Relaxed structures: Ir2PtCuAl4

One point defect at a time was put into Ir2PtCuAl4: Cu vacancy; Cu-on-Pt antisite. The perfect cell has 32 atoms. Its lattice was held, and the atoms relaxed.

A neutral Cu vacancy in Ir2PtCuAl4 (Pm), 32-atom cell, relaxed in PBE (VASP):
31
Lattice="-5.377 5.794 -0.1391 -5.377 -5.794 -0.1391 2.8764 0 7.4648" pbc="T T T"
Al -6.803 -1.439 1.624
Al -6.803 1.439 1.624
Ir -4.03 -4.393 1.736
Ir -4.03 4.393 1.736
Ir -4.047 -1.405 1.807
Al -1.446 -1.446 1.764
Ir -4.047 1.405 1.807
Al -1.446 1.446 1.764
Al -5.122 -2.917 3.428
Al -5.122 2.917 3.428
Al -5.171 0 3.533
Ir -7.781 0 3.588
Al 0.233 0 3.608
Ir -2.378 -2.893 3.756
Ir -2.381 0 3.763
Ir -2.378 2.893 3.756
Al -3.857 -4.332 5.461
Al -6.543 -1.458 5.453
Al -3.888 -1.454 5.522
Al -1.179 -1.462 5.541
Al -6.543 1.458 5.453
Al -3.888 1.454 5.522
Al -1.179 1.462 5.541
Al -3.857 4.332 5.461
Pt -2.608 0 7.23
Pt -2.63 -2.889 7.301
Cu 0.107 0 7.325
Pt 2.798 0 7.343
Pt -2.63 2.889 7.301
Cu 0.072 -2.833 7.36
Cu 0.072 2.833 7.36

A neutral Cu-on-Pt antisite in Ir2PtCuAl4 (Pm), 32-atom cell, relaxed in PBE (VASP):
32
Lattice="-5.377 5.794 -0.1391 -5.377 -5.794 -0.1391 2.8764 0 7.4648" pbc="T T T"
Cu -0.039 0 0.053
Al -6.813 -1.444 1.62
Al -6.813 1.444 1.62
Ir -4.093 -4.342 1.754
Ir -4.062 -1.45 1.785
Al -1.428 -1.468 1.776
Ir -4.062 1.45 1.785
Al -1.428 1.468 1.776
Ir -4.093 4.342 1.754
Al -5.158 -2.901 3.472
Al -5.171 0 3.452
Al -5.158 2.901 3.472
Ir -7.795 0 3.631
Al 0.214 0 3.585
Ir -2.386 -2.899 3.762
Ir -2.394 0 3.755
Ir -2.386 2.899 3.762
Al -6.55 -1.425 5.416
Al -6.55 1.425 5.416
Al -3.871 -4.373 5.49
Al -3.867 -1.443 5.478
Al -3.867 1.443 5.478
Al -3.871 4.373 5.49
Al -1.172 -1.444 5.56
Al -1.172 1.444 5.56
Pt -2.586 -2.949 7.186
Cu -5.296 0 7.204
Pt -2.597 0 7.245
Pt -2.586 2.949 7.186
Cu 0.112 -2.89 7.369
Cu 0.168 0 7.391
Cu 0.112 2.89 7.369
